CsZrCl3 (P63/mmc)

CsZrCl3 was modelled from CsTiCl3 (P63/mmc) by replacing Ti by Zr.

The geometry is from PBE (VASP, 450 eV cutoff) under symmetry constraints. Values from the machine-learned potential PET-OMat-S follow a separate relaxation.

Computing times, on virtual CPUs of a shared server
Method | k-points | One run
PBE (VASP) | 5×5×6 | 3.5 min on 1 CPU
PET-OMat-S | n/a | under 1 s on 1 CPU
One run is the wall time to compute the 10-atom cell from scratch, at fixed geometry with those k-points, plus any analysis of its bands, orbitals and charges, which differs between methods.

The density of states is a broadened average over interpolated bands, and can be 20% or more from the value at the Fermi level itself.

Formation energy (eV/atom): PBE gives −1.710, PET-OMat-S gives −1.870
Volume per atom (Å³): PBE gives 30.47, PET-OMat-S gives 30.87
Bulk modulus (GPa): PET-OMat-S gives 16
Density of states at E_F (states/eV per atom): PBE gives 0.45

It has no band gap in PBE, and the states at the Fermi level are mainly Zr d.

At 0 K, PET-OMat-S finds it unstable, with imaginary vibration at the zone centre (down to 33i cm⁻¹).

The crystal is hexagonal (P63/mmc). Its primitive cell in POSCAR format:
CsZrCl3
1.0
-3.9601 -6.8591 0
7.9202 0 0
0 0 5.6091
Cl Zr Cs
6 2 2
Direct
0.8348 0.6697 0.75
0.1652 0.8348 0.25
0.6697 0.8348 0.25
0.3303 0.1652 0.75
0.1652 0.3303 0.25
0.8348 0.1652 0.75
0 0 0.5
0 0 0
0.6667 0.3333 0.25
0.3333 0.6667 0.75